Orthorhombic Ti2MoWCN from first principles

This crystal was modelled from Ti2Mo2CN (Imm2; itself made from Ti2N by substitution) by making a 2 + 2 superlattice of Mo and W (001) planes ({001} on the underlying tetragonal axes).

Method
r2SCAN: meta-GGA DFT (VASP), gave the structure
PBE: plane-wave DFT (VASP), relaxed for itself
PET-OMAD-S: machine-learned potential, relaxed for itself

Computing times, on virtual CPUs of a shared server
Method | k-points | One run
r2SCAN (VASP) | 8×8×4 | 2.2 min on 12 CPUs
PBE (VASP) | 8×8×4 | 4.8 min on 4 CPUs
PET-OMAD-S | n/a | 1.1 s on 1 CPU
One run is the wall time to compute the 12-atom cell from scratch, at fixed geometry with those k-points, plus any analysis of its bands, orbitals and charges, which differs between methods.

The density of states is a broadened average over interpolated bands, and can be 20% or more from the value at the Fermi level itself. The formation energy's elemental references include diamond-cubic C.

Structure
The crystal is orthorhombic (Pmm2). Its primitive cell in JSON:
{"lattice_angstrom": [[0.0, -4.1866, 0.0], [-4.2769, 0.0, 0.0], [0.0, 0.0, -8.4171]], "species": ["C", "C", "N", "N", "Ti", "Ti", "Ti", "Ti", "W", "W", "Mo", "Mo"], "fractional": [[0.0, 0.0, 0.9949], [0.5, 0.5, 0.4969], [0.0, 0.5, 0.7536], [0.5, 0.0, 0.2553], [0.0, 0.5, 0.9934], [0.5, 0.0, 0.495], [0.5, 0.5, 0.7422], [0.0, 0.0, 0.2421], [0.0, 0.5, 0.5105], [0.5, 0.5, 0.2524], [0.5, 0.0, 0.0122], [0.0, 0.0, 0.7516]]}

Properties
Method | Formation energy (eV/atom) | Volume per atom (Å³) | Bulk modulus (GPa) | Density of states within 0.4 eV of E_F (states/eV per atom)
r2SCAN | −0.654 | 12.56 | n/a | 0.67
PBE | −0.595 | 12.68 | n/a | 0.72
PET-OMAD-S | −0.710 | 12.19 | 209 | n/a

It has no band gap in r2SCAN, and the states at the Fermi level are mainly Ti d and Mo d.

Stability
At 0 K, PET-OMAD-S finds no imaginary vibration in a supercell of 48 atoms.